Magnetic moments of CoZrTa2O8 (P2)

The starting structure is that of ZnZrNb2O8 (P2), with Zn replaced by Co, and Nb replaced by Ta.

Method
VASP relaxed the atoms and the lattice in PBE+U, with PBE PAW potentials (O, Co, Zr_sv, Ta_pv), a 520 eV cutoff, Gaussian smearing of 0.05 eV, U = 3.32 eV on Co d and 5×4×5 k-points along the computed cell's own vectors. r2SCAN was run once at that geometry, with no U, from the same starting spins. The spins are collinear and spin–orbit coupling is left out, so no moment has an orbital part. An atom's moment is the part within a sphere round it, so the atoms' moments needn't add up to the cell's. In a test, such moments on V to Ni lay typically 0.2 to 0.4 μB from measured ordered moments. In a test, a search of spin orders like the one below ended with antiparallel spins for three in four known antiferromagnets, and with parallel ones for seven in eight ferromagnets.

Computing times, on virtual CPUs of a shared server
Method | k-points | Work | Runs | Total CPU time
PBE+U (VASP) | 5×4×5 | 1 cell of 12 atoms, relaxed | 6 | 7.5 h
r2SCAN (VASP) | 5×4×5 | 1 cell of 12 atoms, fixed geometry | 1 | 38 min
A total includes any relaxation, mostly from another method's geometry, and further runs for band edges, spin states, other properties or references, whose cells and meshes can differ.

The PBE+U formation energy is against the pure elements, each relaxed by the same method but with no U on Co. It includes the fitted corrections of Wang et al. (2021) that the Materials Project uses: −0.687 eV for each O and −1.638 eV for each Co. In a test on known compounds, such values lay typically 0.05 eV per atom from measured enthalpies, and over 0.18 in one case of ten. It doesn't show whether the crystal is stable against other compounds.

Structure
The crystal is monoclinic (P2). Its 12-atom cell in extended XYZ format, in Å:
12
Lattice="4.8163 0 -0.019 0 5.7897 0 -0.0841 0 5.1578" pbc="T T T"
O 1.006 5.12 3.493
O 3.727 5.12 1.646
O 3.72 0.615 4.199
O 1.012 0.615 0.94
O 1.254 3.608 0.805
O 3.478 3.608 4.334
O 3.505 2.198 1.781
O 1.227 2.198 3.358
Co 2.408 1.938 -0.01
Zr 2.366 3.85 2.569
Ta 0 4.845 0
Ta -0.042 1.024 2.579

Spin moments in μB, in the same order of atoms:
PBE+U: 0.00 0.00 0.02 0.02 0.03 0.03 0.02 0.02 2.74 0.00 0.02 0.02
r2SCAN: 0.00 0.00 0.03 0.03 0.03 0.03 0.03 0.03 2.71 0.00 0.02 0.02

Results
Property | Method and value
Net spin moment of the 12-atom cell | PBE+U gives 3.00 μB, r2SCAN gives 3.00 μB
Formation energy | PBE+U gives −3.160 eV/atom
Volume | PBE+U gives 11.98 Å³ per atom

In PBE+U the state given has parallel spins, and a gap at the computed k-points. Its spins started with sizes of 4 μB on Co. The crystal was first relaxed from a start with parallel spins, and two other patterns of signs were then tried at that geometry. The first state is the one given. The nearest other had antiparallel spins that cancel, and lay within 1 meV per atom of Co of it, above or below. So small a difference leaves the true order open. The relaxation kept the symmetry of the atoms and their starting spins. Any distortions of under 0.02 Å were then averaged out.